Orthorhombic ZrVGe4 from first principles

This crystal was built from ScVGe4 (F222; itself made from TiSi2 by substitution) by replacing Sc by Zr.

How was it computed?
PBEsol: plane-wave DFT (VASP), gave the structure
SevenNet-0: machine-learned potential, relaxed for itself

Computing times, on virtual CPUs of a shared server
Method | k-points | One run
PBEsol (VASP) | 10×10×10 | 2.5 min on 6 CPUs
SevenNet-0 | n/a | under 1 s on 1 CPU
One run is the wall time to compute the 6-atom cell from scratch, at fixed geometry with those k-points, plus any analysis of its bands, orbitals and charges, which differs between methods.

The density of states is a broadened average over interpolated bands, and can be 20% or more from the value at the Fermi level itself. A review of the runs doubts the density of states, as the k-mesh, or the interpolation on it, may be too coarse.

Where are the atoms?
The crystal is orthorhombic (F222). Its primitive cell in POSCAR format:
ZrVGe4
1.0
0 4.3087 4.4351
2.5162 0 4.4351
2.5162 4.3087 0
Zr V Ge
1 1 4
Direct
0.5 0.5 0.5
0.75 0.75 0.75
0.8363 0.1637 0.8363
0.1637 0.8363 0.1637
0.0876 0.4124 0.0876
0.4124 0.0876 0.4124

What does the calculation predict?
Formation energy (eV/atom): PBEsol gives −0.388, SevenNet-0 gives −0.352
Volume per atom (Å³): PBEsol gives 16.03, SevenNet-0 gives 16.57
Bulk modulus (GPa): SevenNet-0 gives 118
Density of states at E_F (states/eV per atom): PBEsol gives 0.40

It has no band gap in PBEsol, and the states at the Fermi level are mainly V d.

What is known of its stability?
At 0 K, SevenNet-0 finds no imaginary vibration in a supercell of 48 atoms.